Ba2Ti3Se8 (C2/m)

The starting structure is a calculated one from the Alexandria database (agm003353751).

Method
Structure relaxed by r2SCAN in the program VASP. Also run on that structure: the hybrid HSE06 (VASP). Relaxed separately: PBEsol (GPAW).

Computing times, on virtual CPUs of a shared Intel Xeon server
Method | k-points | One run
r2SCAN (VASP) | 4×4×4 | not given
r2SCAN (GPAW) | 4×4×4 | 14 min on 8 CPUs
PBEsol (GPAW) | 4×4×4 | 2.3 min on 6 CPUs
TASK (VASP) | 4×4×4 | not given
sX-LDA (VASP) | 2×2×2 | not given
HSE06 (VASP) | 2×2×2 | not given
One run is the wall time to compute the 13-atom cell from scratch, at fixed geometry with those k-points, plus any analysis of its bands, orbitals and charges, which differs between methods.

Structure
The crystal is monoclinic (C2/m). Its primitive cell in fractional coordinates:
a, b, c = 8.597, 8.597, 6.647 Å; α, β, γ = 105.53°, 105.53°, 52.28°
Ti 0 0 0
Ti 0.7387 0.2613 0.5
Ti 0.2613 0.7387 0.5
Se 0.0954 0.0954 0.389
Se 0.9046 0.9046 0.611
Se 0.3943 0.3943 0.5391
Se 0.6057 0.6057 0.4609
Se 0.8551 0.3322 0.8901
Se 0.1449 0.6678 0.1099
Se 0.6678 0.1449 0.1099
Se 0.3322 0.8551 0.8901
Ba 0.2567 0.2567 0.8197
Ba 0.7433 0.7433 0.1803

Ba has 6 Se at 3.18 to 3.24 Å; Ti has 6 Se at 2.50 to 2.70 Å.

Properties
Property | Method and value
Band gap (eV) | r2SCAN gives 0.64, HSE06 gives 1.20, PBEsol gives 0.23
Formation energy (eV/atom) | r2SCAN gives −1.570, PBEsol gives −1.327
Volume per atom (Å³) | r2SCAN gives 28.53, PBEsol gives 27.34
Bulk modulus (GPa) | PBEsol gives 44
Shear modulus (GPa) | PBEsol gives 10
Debye temperature from elasticity (K) | PBEsol gives 158

In r2SCAN the gap is direct; the valence edge is mainly Se p; the conduction edge is mainly Ti d.

Stability
At 0 K, PBEsol finds it unstable, with imaginary vibration at the zone centre (down to 61i cm⁻¹).